Orthorhombic Zr2Ti2VN5 from first principles

The starting structure is that of TiN (Fm-3m), with 1/5 of the Ti replaced by V and 2/5 of the Ti replaced by Zr in one ordered arrangement.

The DFT code relaxed the cell in PBEsol, with the DFT code's soft PAW datasets, plane waves to 420 eV, Gaussian smearing of 0.1 eV. That geometry also served for r2SCAN. A copy was also relaxed with the machine-learned potential PET-OMat-S.

Computing times, on virtual CPUs of a shared Intel Xeon (Granite Rapids) server
Method | k-points | One run
PBEsol | 11×11×11 | 91 s on 16 CPUs
r2SCAN | 11×11×11 | 4.7 min on 6 CPUs
PET-OMat-S | n/a | under 1 s on 1 CPU
One run is the wall time to compute the 10-atom cell from scratch, at fixed geometry with those k-points, plus any analysis of its bands, orbitals and charges, which differs between methods.

The density of states is a broadened average over interpolated bands, and can be 20% or more from the value at the Fermi level itself. The spins were started parallel, and another order may lie lower.

The crystal is orthorhombic (Imm2). Its primitive cell in extended XYZ format, in Å:
10
Lattice="-3.0648 0 0 0 4.3611 0 1.5324 -2.1805 -7.6464" pbc="T T T"
N 0 2.181 -0.13
N -1.532 0 -1.409
N 0 2.181 -3.06
N -1.532 0 -4.585
N 0 2.181 -6.115
Ti 0 0 -0.023
Ti -1.532 2.181 -4.579
V -1.532 2.181 -1.524
Zr 0 0 -2.988
Zr 0 0 -6.174

Property | Method and value
Formation energy (eV/atom) | PBEsol gives −1.695, PET-OMat-S gives −1.579
Spin moment per atom (μB) | PBEsol gives 0.04, r2SCAN gives 0.16
Volume per atom (Å³) | PBEsol gives 10.22, PET-OMat-S gives 10.59
Bulk modulus (GPa) | PET-OMat-S gives 241
Density of states at E_F (states/eV per atom) | PBEsol gives 0.51, r2SCAN gives 0.42

It has no band gap in PBEsol, and the states at the Fermi level are mainly V d and Ti d.

At 0 K, PET-OMat-S finds it unstable, with imaginary vibration in a supercell of 80 atoms (down to 129i cm⁻¹).